Magnetic moments of SrTbMn4O7 (Cc)

The starting structure is that of BaLuCo4O7 (Cc), with Lu replaced by Tb, Co replaced by Mn, and Ba replaced by Sr.

VASP relaxed the atoms and the lattice in PBE+U, with PBE PAW potentials (O, Mn_pv, Sr_sv, Tb_3), a 520 eV cutoff, Gaussian smearing of 0.05 eV, U = 3.9 eV on Mn d and 4×4×2 k-points along the computed cell's own vectors. r2SCAN was run once at that geometry, with no U, from the same starting spins. The spins are collinear and spin–orbit coupling is left out, so no moment has an orbital part. An atom's moment is the part within a sphere round it, so the atoms' moments needn't add up to the cell's. In a test, such moments on V to Ni lay typically 0.2 to 0.4 μB from measured ordered moments. In a test, a search of spin orders like the one below ended with antiparallel spins for three in four known antiferromagnets, and with parallel ones for seven in eight ferromagnets.

Computing times, on virtual CPUs of a shared server
Method | k-points | Work | Runs | Total CPU time
PBE+U (VASP) | 4×4×2 | 1 cell of 26 atoms, relaxed | 17 | 10 h
r2SCAN (VASP) | 4×4×2 | 1 cell of 26 atoms, fixed geometry | 1 | 87 min
A total includes any relaxation, mostly from another method's geometry, and further runs for band edges, spin states, other properties or references, whose cells and meshes can differ.

The 4f electrons of Tb are frozen in the core, as in Tb³⁺, so no computed moment includes theirs. By Hund's rules the free ion has 9 μB, from spin and orbit together, and a crystal's field can lower that. The PBE+U formation energy is against the pure elements, each relaxed by the same method but with no U on Mn. It includes the fitted corrections of Wang et al. (2021) that the Materials Project uses: −0.687 eV for each O and −1.668 eV for each Mn. In a test on known compounds, such values lay typically 0.05 eV per atom from measured enthalpies, and over 0.18 in one case of ten. It doesn't show whether the crystal is stable against other compounds.

Net spin moment of the 26-atom cell, without the 4f electrons of Tb: PBE+U gives 2.00 μB, r2SCAN gives 2.00 μB
Formation energy: PBE+U gives −2.502 eV/atom
Volume: PBE+U gives 14.35 Å³ per atom

In PBE+U the state given has antiparallel spins that don't cancel, and a gap at the computed k-points. Its spins started with sizes of 5 μB on Mn. The crystal was first relaxed from a start with parallel spins, and two other patterns of signs were then tried at that geometry. The lower lay 79 meV per atom of Mn below the first state, so it was relaxed in its turn and is the one given. The first had parallel spins, with a net moment of 38.00 μB for this cell. An order that wasn't tried may lie lower. The relaxation kept the symmetry of the atoms and their starting spins. Any distortions of under 0.02 Å were then averaged out.

The crystal is monoclinic (Cc). Its 26-atom cell in fractional coordinates:
a, b, c = 6.44, 6.44, 10.457 Å; α, β, γ = 90.63°, 90.63°, 120.59°
O 0.0665 0.5498 0.788
O 0.5498 0.0665 0.288
O 0.9634 0.5377 0.2641
O 0.5377 0.9634 0.7641
O 0.5112 0.4042 0.7132
O 0.4042 0.5112 0.2132
O 0.0048 0.9715 0.7406
O 0.9715 0.0048 0.2406
O 0.3436 0.0708 0.9998
O 0.0708 0.3436 0.4998
O 0.2625 0.9338 0.5196
O 0.9338 0.2625 0.0196
O 0.659 0.7224 0.4821
O 0.7224 0.659 0.9821
Mn 0.003 0.9998 0.9421
Mn 0.9998 0.003 0.4421
Mn 0.653 0.761 0.6794
Mn 0.761 0.653 0.1794
Mn 0.33 0.1649 0.186
Mn 0.1649 0.33 0.686
Mn 0.2203 0.8536 0.6995
Mn 0.8536 0.2203 0.1995
Sr 0.3308 0.6676 0.9954
Sr 0.6676 0.3308 0.4954
Tb 0.3269 0.6776 0.381
Tb 0.6776 0.3269 0.881

Spin moments in μB, without the 4f electrons of Tb, in the same order of atoms:
PBE+U: 0.01 0.01 0.02 0.02 0.00 0.00 0.03 0.03 −0.01 −0.01 0.01 0.01 0.06 0.06 4.53 4.53 4.46 4.46 −4.48 −4.48 −3.78 −3.78 0.00 0.00 0.01 0.01
r2SCAN: −0.04 −0.04 0.01 0.01 −0.01 −0.01 0.02 0.02 −0.01 −0.01 −0.01 −0.01 0.11 0.11 4.40 4.40 4.30 4.30 −4.31 −4.31 −3.59 −3.59 0.00 0.00 0.01 0.01